Relaxed structures: Fe3Ge

Films of Fe3Ge with (111) faces were cut to different thicknesses. Each has the bulk's composition, and bare surfaces. The in-plane lattice was held at the bulk's, and all atoms relaxed.

The (111) surface of Fe3Ge (Pm-3m), 4.2 Å film, spin-polarized, relaxed in PBE:
8
Lattice="5.1437 0 0 -2.5719 4.4546 0 0 0 15.0999" pbc="T T F"
Ge 2.572 1.485 6.256
Fe 0 1.485 6.589
Fe -1.286 3.712 6.589
Fe 1.286 3.712 6.589
Fe 1.286 0.743 8.511
Fe 3.857 0.743 8.511
Fe 2.572 2.969 8.511
Ge 0 2.97 8.844

The (111) surface of Fe3Ge (Pm-3m), 6.3 Å film, spin-polarized, relaxed in PBE:
12
Lattice="5.1437 0 0 -2.5719 4.4546 0 0 0 17.1999" pbc="T T F"
Ge 2.572 1.485 6.293
Fe 0 1.457 6.566
Fe -1.31 3.726 6.566
Fe 1.31 3.726 6.566
Fe 1.286 0.742 8.6
Fe 3.858 0.742 8.6
Ge 0 2.97 8.6
Fe 2.572 2.97 8.6
Fe 2.572 0.028 10.634
Fe 1.31 2.213 10.634
Fe 3.833 2.213 10.634
Ge 0 0 10.906

The (111) surface of Fe3Ge (Pm-3m), 8.4 Å film, spin-polarized, relaxed in PBE:
16
Lattice="5.1437 0 0 -2.5719 4.4546 0 0 0 19.2998" pbc="T T F"
Ge 2.572 1.485 6.271
Fe 0 1.46 6.564
Fe -1.308 3.725 6.564
Fe 1.308 3.725 6.564
Fe 1.298 0.749 8.583
Fe 3.846 0.749 8.583
Ge 0 2.97 8.619
Fe 2.572 2.956 8.583
Ge 0 0 10.681
Fe 2.572 0.013 10.717
Fe 1.298 2.221 10.717
Fe 3.846 2.221 10.717
Fe 0 1.51 12.736
Fe -1.264 3.7 12.736
Fe 1.264 3.7 12.736
Ge 2.572 1.485 13.028

The (111) surface of Fe3Ge (Pm-3m), 10.5 Å film, spin-polarized, relaxed in PBE:
20
Lattice="5.1437 0 0 -2.5719 4.4546 0 0 0 21.3997" pbc="T T F"
Ge 2.572 1.485 6.271
Fe 0 1.46 6.563
Fe -1.308 3.725 6.563
Fe 1.308 3.725 6.563
Fe 1.295 0.748 8.578
Fe 3.848 0.748 8.578
Ge 0 2.97 8.603
Fe 2.572 2.959 8.578
Ge 0 0 10.7
Fe 2.572 0 10.7
Fe -1.286 2.227 10.7
Fe 1.286 2.227 10.7
Fe 0 1.496 12.822
Ge 2.572 1.485 12.797
Fe -1.277 3.707 12.822
Fe 1.277 3.707 12.822
Fe 1.264 0.73 14.836
Fe 3.88 0.73 14.836
Fe 2.572 2.995 14.836
Ge 0 2.97 15.128
